Relaxed structures: HfGeSi2O8

In HfGeSi2O8, every O atom was replaced by S, Se or Te. Each began in the structure of HfGeSi2O8, and the atoms and the lattice relaxed within its symmetry.

HfGeSi2O8 (P3m1), unstable to distortion according to a learned potential, relaxed in LDA (SIESTA) (doubtful: the result may have an error that comes from the set-up or the analysis):
{"group": "P3m1", "cell": {"a": 5.558, "c": 9.258}, "sites": [["Ge", "1b", "1/3", "2/3", 0.4577], ["Hf", "1b", "1/3", "2/3", 0.0632], ["O", "1b", "1/3", "2/3", 0.271], ["O", "1c", "2/3", "1/3", 0.7429], ["O", "3d", 0.5061, 0.0123, 0.5145], ["O", "3d", 0.5113, 0.0227, 0.9788], ["Si", "1c", "2/3", "1/3", 0.5689], ["Si", "1c", "2/3", "1/3", 0.9164]]}

HfGeSi2S8 (P3m1), unstable to distortion according to a learned potential, relaxed in PBE (VASP) (doubtful: the result may have an error that comes from the set-up or the analysis):
{"group": "P3m1", "cell": {"a": 7.122, "c": 11.543}, "sites": [["Ge", "1b", "1/3", "2/3", 0.4825], ["Hf", "1b", "1/3", "2/3", 0.0823], ["S", "1b", "1/3", "2/3", 0.2815], ["S", "1c", "2/3", "1/3", 0.756], ["S", "3d", 0.5024, 0.0048, 0.985], ["S", "3d", 0.5203, 0.0407, 0.4726], ["Si", "1c", "2/3", "1/3", 0.5789], ["Si", "1c", "2/3", "1/3", 0.9461]]}

HfGeSi2Se8 (P3m1), unstable to distortion according to a learned potential, relaxed in PBE (VASP) (doubtful: the result may have an error that comes from the set-up or the analysis):
{"group": "P3m1", "cell": {"a": 7.522, "c": 12.294}, "sites": [["Ge", "1b", "1/3", "2/3", 0.4883], ["Hf", "1b", "1/3", "2/3", 0.0875], ["Se", "1b", "1/3", "2/3", 0.2827], ["Se", "1c", "2/3", "1/3", 0.761], ["Se", "3d", 0.0084, 0.5042, 0.9749], ["Se", "3d", 0.5217, 0.0434, 0.4698], ["Si", "1c", "2/3", "1/3", 0.5847], ["Si", "1c", "2/3", "1/3", 0.9619]]}

HfGeSi2Se8 (P3m1), unstable to distortion according to a learned potential, relaxed in LDA (SIESTA) (doubtful: the result may have an error that comes from the set-up or the analysis):
{"group": "P3m1", "cell": {"a": 7.46, "c": 12.077}, "sites": [["Ge", "1b", "1/3", "2/3", 0.4905], ["Hf", "1b", "1/3", "2/3", 0.0872], ["Se", "1b", "1/3", "2/3", 0.2826], ["Se", "1c", "2/3", "1/3", 0.7623], ["Se", "3d", 0.0101, 0.505, 0.9765], ["Se", "3d", 0.5215, 0.043, 0.4669], ["Si", "1c", "2/3", "1/3", 0.5834], ["Si", "1c", "2/3", "1/3", 0.9637]]}

HfGeSi2Te8 (P3m1), unstable to distortion according to a learned potential, relaxed in PBE (VASP) (doubtful: the result may have an error that comes from the set-up or the analysis):
{"group": "P3m1", "cell": {"a": 8.254, "c": 13.698}, "sites": [["Ge", "1b", "1/3", "2/3", 0.4449], ["Hf", "1b", "1/3", "2/3", 0.0571], ["Si", "1c", "2/3", "1/3", 0.5505], ["Si", "1c", "2/3", "1/3", 0.9491], ["Te", "1b", "1/3", "2/3", 0.2486], ["Te", "1c", "2/3", "1/3", 0.7388], ["Te", "3d", 0.0171, 0.5086, 0.9422], ["Te", "3d", 0.0221, 0.511, 0.5615]]}
